Relaxed structures: W2MoCo3

Films of W2MoCo3 with (110) faces were cut to different thicknesses. Each has the bulk's composition, and bare surfaces. Indices refer to the conventional cell of the ordered crystal (Pmm2). The in-plane lattice was held at the bulk's, and all atoms relaxed.

The (110) surface of W2MoCo3 (Pmm2), 4.3 Å film, relaxed in r2SCAN:
12
Lattice="8.2393 0 0 0 4.432 0 0 0 15.1259" pbc="T T F"
W 0.273 3.036 6.436
W 3.94 0.813 6.524
Co 1.36 0.785 6.592
Co 2.812 3 6.607
Co 5.268 2.975 6.646
Mo 6.946 0.822 6.74
Mo 6.946 3.237 8.386
Co 2.812 1.059 8.518
Co 5.268 1.084 8.48
Co 1.36 3.274 8.534
W 3.94 3.246 8.602
W 0.273 1.023 8.69

The (110) surface of W2MoCo3 (Pmm2), 4.3 Å film, relaxed in PBEsol:
12
Lattice="8.1806 0 0 0 4.4232 0 0 0 15.1259" pbc="T T F"
W 0.253 2.969 6.44
W 3.932 0.749 6.549
Co 1.361 0.707 6.613
Co 2.779 2.913 6.597
Co 5.258 2.894 6.616
Mo 6.87 0.776 6.727
Mo 6.87 3.274 8.399
Co 2.779 1.137 8.529
Co 5.258 1.156 8.51
Co 1.361 3.344 8.513
W 3.932 3.302 8.577
W 0.253 1.081 8.686

The (110) surface of W2MoCo3 (Pmm2), 6.4 Å film, relaxed in r2SCAN:
18
Lattice="8.2393 0 0 0 4.432 0 0 0 17.2518" pbc="T T F"
W 0.233 2.947 6.496
Co 1.454 0.639 6.598
W 3.964 0.729 6.551
Mo 6.852 0.693 6.617
Co 5.39 2.834 6.633
Co 2.747 2.865 6.607
W 0.251 1.229 8.626
Co 2.781 1.229 8.626
Co 5.289 1.229 8.626
Co 1.42 3.444 8.626
W 3.964 3.444 8.626
Mo 6.808 3.444 8.626
Mo 6.852 1.764 10.635
Co 2.747 4.024 10.645
Co 5.39 4.055 10.619
W 3.964 1.728 10.7
Co 1.454 1.818 10.654
W 0.233 3.942 10.756

The (110) surface of W2MoCo3 (Pmm2), 6.4 Å film, relaxed in PBEsol:
18
Lattice="8.1806 0 0 0 4.4232 0 0 0 17.2518" pbc="T T F"
W 0.221 2.909 6.492
Co 1.43 0.618 6.598
W 3.943 0.697 6.559
Mo 6.793 0.673 6.61
Co 2.723 2.838 6.61
Co 5.371 2.812 6.632
W 0.245 1.226 8.626
Co 2.757 1.226 8.626
Co 5.28 1.226 8.626
Co 1.401 3.438 8.626
W 3.948 3.438 8.626
Mo 6.765 3.438 8.626
Mo 6.793 1.78 10.642
Co 2.723 4.038 10.642
Co 5.371 4.063 10.62
Co 1.43 1.834 10.654
W 3.943 1.755 10.693
W 0.221 3.966 10.76

The (110) surface of W2MoCo3 (Pmm2), 8.5 Å film, relaxed in r2SCAN:
24
Lattice="8.2393 0 0 0 4.432 0 0 0 19.3778" pbc="T T F"
W 0.278 2.945 6.461
Co 1.43 0.639 6.597
W 3.967 0.695 6.579
Mo 6.878 0.711 6.61
Co 2.764 2.836 6.598
Co 5.363 2.799 6.605
Mo 6.78 3.429 8.521
Co 2.76 1.221 8.596
Co 5.372 1.203 8.635
W 0.209 1.274 8.637
Co 1.425 3.449 8.566
W 3.971 3.435 8.618
W 0.209 4.014 10.741
Co 5.372 4.084 10.743
Co 1.425 1.838 10.812
W 3.971 1.853 10.76
Co 2.76 4.066 10.782
Mo 6.78 1.858 10.856
Mo 6.878 0.145 12.768
Co 1.43 0.216 12.781
W 3.967 0.16 12.799
Co 2.764 2.451 12.78
Co 5.363 2.488 12.773
W 0.278 2.342 12.917

The (110) surface of W2MoCo3 (Pmm2), 8.5 Å film, relaxed in PBEsol:
24
Lattice="8.1806 0 0 0 4.4232 0 0 0 19.3778" pbc="T T F"
W 0.256 2.913 6.465
Co 1.408 0.624 6.599
W 3.945 0.682 6.588
Mo 6.82 0.691 6.605
Co 2.741 2.821 6.601
Co 5.346 2.791 6.608
Mo 6.732 3.418 8.536
Co 2.736 1.217 8.601
Co 5.355 1.2 8.635
W 0.205 1.265 8.637
Co 1.41 3.441 8.571
W 3.949 3.425 8.622
W 0.205 4.012 10.74
Co 5.355 4.076 10.742
Co 1.41 1.836 10.807
W 3.949 1.852 10.756
Mo 6.732 1.859 10.842
Co 2.736 4.06 10.777
Co 1.408 0.23 12.779
W 3.945 0.172 12.79
Mo 6.82 0.163 12.772
Co 2.741 2.456 12.777
Co 5.346 2.486 12.769
W 0.256 2.364 12.913
